InGa6N3As4 (R3m)

InGa6N3As4 was derived from InGa6P3As4 (R3m; itself made from GaAs by substitution) by replacing P by N.

Method
We optimised the atoms and lattice with plane-wave r2SCAN in VASP, keeping the symmetry. For comparison we relaxed it with PBEsol (VASP) and the machine-learned potential SevenNet-l3i5.

Computing times, on virtual CPUs of a shared Intel Xeon server
Method | k-points | One run
r2SCAN (VASP) | 10×10×10 | 7.9 min on 16 CPUs
PBEsol (VASP) | 10×10×10 | 3.9 min on 16 CPUs
HSE06 (VASP) | 5×5×5 | 2.6 h on 16 CPUs
SevenNet-l3i5 | n/a | 1.1 s on 1 CPU
One run is the wall time to compute the 14-atom cell from scratch, at fixed geometry with those k-points, plus any analysis of its bands, orbitals and charges, which differs between methods.

The density of states is a broadened average over interpolated bands, and can be 20% or more from the value at the Fermi level itself.

Structure
data_InGa6N3As4
_symmetry_space_group_name_H-M 'R3m'
_symmetry_Int_Tables_number 160
_cell_length_a 3.721
_cell_length_b 3.721
_cell_length_c 64.035
_cell_angle_alpha 90
_cell_angle_beta 90
_cell_angle_gamma 120
loop_
_atom_site_label
_atom_site_fract_x
_atom_site_fract_y
_atom_site_fract_z
N1 0 0 0.0299
N2 0 0 0.8942
N3 0 0 0.3249
Ga1 0 0 0.9997
Ga2 0 0 0.7045
Ga3 0 0 0.4243
Ga4 0 0 0.144
Ga5 0 0 0.8639
Ga6 0 0 0.2945
As1 0 0 0.7427
As2 0 0 0.4622
As3 0 0 0.1818
As4 0 0 0.6122
In1 0 0 0.5712

Stability
At 0 K, SevenNet-l3i5 finds no imaginary vibration in a supercell of 56 atoms.

Properties
Property | Method and value
Formation energy (eV/atom) | r2SCAN gives −0.208, PBEsol gives −0.116, SevenNet-l3i5 gives −0.096
Volume per atom (Å³) | r2SCAN gives 18.28, PBEsol gives 18.18, SevenNet-l3i5 gives 18.86
Bulk modulus (GPa) | SevenNet-l3i5 gives 73
Density of states within 0.4 eV of E_F (states/eV per atom) | r2SCAN gives 0.07, PBEsol gives 0.09

It has no band gap in r2SCAN.